Relaxed structures: Cu2HgSnSe4

In Cu2HgSnSe4, one Sn atom in 4 was replaced by Fe, Nb or Ta. All runs used one cell of 32 atoms, in which the atoms and the lattice relaxed.

Cu2HgSnSe4 (I-42m), relaxed in r2SCAN50:
{"group": "I-42m", "cell": {"a": 5.826, "c": 11.499}, "sites": [["Cu", "4d", 0, 0.5, 0.25], ["Hg", "2a", 0, 0, 0], ["Se", "8i", 0.2403, 0.2403, 0.6348], ["Sn", "2b", 0, 0, 0.5]]}

Fe substituting for Sn in Cu2HgSnSe4 (I-42m), 1 in 4, spin-polarized, relaxed in r2SCAN:
{"group": "I-4m2", "cell": {"a": 8.227, "c": 22.846}, "sites": [["Cu", "16j", 0.245, 0.2484, 0.6226], ["Fe", "2b", 0, 0, 0.5], ["Hg", "4e", 0, 0, 0.2481], ["Hg", "4f", 0, 0.5, 0.5064], ["Se", "8i", 0, 0.2264, 0.5663], ["Se", "8i", 0, 0.2461, 0.0698], ["Se", "8i", 0, 0.2555, 0.3209], ["Se", "8i", 0, 0.2589, 0.8226], ["Sn", "2a", 0, 0, 0], ["Sn", "2c", 0, 0.5, 0.25], ["Sn", "2d", 0, 0.5, 0.75]]}

Fe substituting for Sn in Cu2HgSnSe4 (I-42m), 1 in 4, spin-polarized, relaxed in PBEsol:
{"group": "I-4m2", "cell": {"a": 8.158, "c": 22.614}, "sites": [["Cu", "16j", 0.2444, 0.2477, 0.6223], ["Fe", "2b", 0, 0, 0.5], ["Hg", "4e", 0, 0, 0.2471], ["Hg", "4f", 0, 0.5, 0.5068], ["Se", "8i", 0, 0.2232, 0.5656], ["Se", "8i", 0, 0.2491, 0.0705], ["Se", "8i", 0, 0.252, 0.3215], ["Se", "8i", 0, 0.2579, 0.8245], ["Sn", "2a", 0, 0, 0], ["Sn", "2c", 0, 0.5, 0.25], ["Sn", "2d", 0, 0.5, 0.75]]}

Nb substituting for Sn in Cu2HgSnSe4 (I-42m), 1 in 4, spin-polarized, relaxed in r2SCAN:
{"group": "I-4m2", "cell": {"a": 8.304, "c": 22.786}, "sites": [["Cu", "16j", 0.2483, 0.2501, 0.3755], ["Hg", "4e", 0, 0, 0.2472], ["Hg", "4f", 0, 0.5, 0.502], ["Nb", "2b", 0, 0, 0.5], ["Se", "8i", 0, 0.2306, 0.5679], ["Se", "8i", 0, 0.2437, 0.0706], ["Se", "8i", 0, 0.254, 0.3202], ["Se", "8i", 0, 0.2598, 0.8229], ["Sn", "2a", 0, 0, 0], ["Sn", "2c", 0, 0.5, 0.25], ["Sn", "2d", 0, 0.5, 0.75]]}

Nb substituting for Sn in Cu2HgSnSe4 (I-42m), 1 in 4, spin-polarized, relaxed in PBEsol:
{"group": "I-4m2", "cell": {"a": 8.229, "c": 22.632}, "sites": [["Cu", "16j", 0.2481, 0.25, 0.3756], ["Hg", "4e", 0, 0, 0.247], ["Hg", "4f", 0, 0.5, 0.5025], ["Nb", "2b", 0, 0, 0.5], ["Se", "8i", 0, 0.2304, 0.5685], ["Se", "8i", 0, 0.2461, 0.0712], ["Se", "8i", 0, 0.2517, 0.321], ["Se", "8i", 0, 0.2575, 0.824], ["Sn", "2a", 0, 0, 0], ["Sn", "2c", 0, 0.5, 0.25], ["Sn", "2d", 0, 0.5, 0.75]]}

Nb substituting for Sn in Cu2HgSnSe4 (I-42m), 1 in 4, spin-polarized, relaxed in HSE06:
{"group": "I-4m2", "cell": {"a": 8.337, "c": 22.843}, "sites": [["Cu", "16j", 0.2492, 0.2496, 0.3753], ["Hg", "4e", 0, 0, 0.2483], ["Hg", "4f", 0, 0.5, 0.5008], ["Nb", "2b", 0, 0, 0.5], ["Se", "8i", 0, 0.2332, 0.566], ["Se", "8i", 0, 0.2418, 0.0693], ["Se", "8i", 0, 0.2566, 0.3189], ["Se", "8i", 0, 0.26, 0.8205], ["Sn", "2a", 0, 0, 0], ["Sn", "2c", 0, 0.5, 0.25], ["Sn", "2d", 0, 0.5, 0.75]]}

Nb substituting for Sn in Cu2HgSnSe4 (I-42m), 1 in 4, spin-polarized, relaxed in r2SCAN50:
{"group": "I-4m2", "cell": {"a": 8.266, "c": 22.805}, "sites": [["Cu", "16j", 0.2486, 0.2502, 0.6247], ["Hg", "4e", 0, 0, 0.2492], ["Hg", "4f", 0, 0.5, 0.5005], ["Nb", "2b", 0, 0, 0.5], ["Se", "8i", 0, 0.2383, 0.5647], ["Se", "8i", 0, 0.2399, 0.0678], ["Se", "8i", 0, 0.259, 0.3175], ["Se", "8i", 0, 0.2603, 0.8178], ["Sn", "2a", 0, 0, 0], ["Sn", "2c", 0, 0.5, 0.25], ["Sn", "2d", 0, 0.5, 0.75]]}

Ta substituting for Sn in Cu2HgSnSe4 (I-42m), 1 in 4, spin-polarized, relaxed in r2SCAN:
{"group": "I-4m2", "cell": {"a": 8.314, "c": 22.751}, "sites": [["Cu", "16j", 0.2476, 0.2508, 0.3753], ["Hg", "4e", 0, 0, 0.2464], ["Hg", "4f", 0, 0.5, 0.5011], ["Se", "8i", 0, 0.2288, 0.5673], ["Se", "8i", 0, 0.2433, 0.0709], ["Se", "8i", 0, 0.2534, 0.3199], ["Se", "8i", 0, 0.2606, 0.8233], ["Sn", "2a", 0, 0, 0], ["Sn", "2c", 0, 0.5, 0.25], ["Sn", "2d", 0, 0.5, 0.75], ["Ta", "2b", 0, 0, 0.5]]}

Ta substituting for Sn in Cu2HgSnSe4 (I-42m), 1 in 4, spin-polarized, relaxed in PBEsol:
{"group": "I-4m2", "cell": {"a": 8.237, "c": 22.623}, "sites": [["Cu", "16j", 0.2475, 0.2502, 0.3754], ["Hg", "4e", 0, 0, 0.2464], ["Hg", "4f", 0, 0.5, 0.5011], ["Se", "8i", 0, 0.2299, 0.5678], ["Se", "8i", 0, 0.2456, 0.0716], ["Se", "8i", 0, 0.2508, 0.3207], ["Se", "8i", 0, 0.2584, 0.8243], ["Sn", "2a", 0, 0, 0], ["Sn", "2c", 0, 0.5, 0.25], ["Sn", "2d", 0, 0.5, 0.75], ["Ta", "2b", 0, 0, 0.5]]}
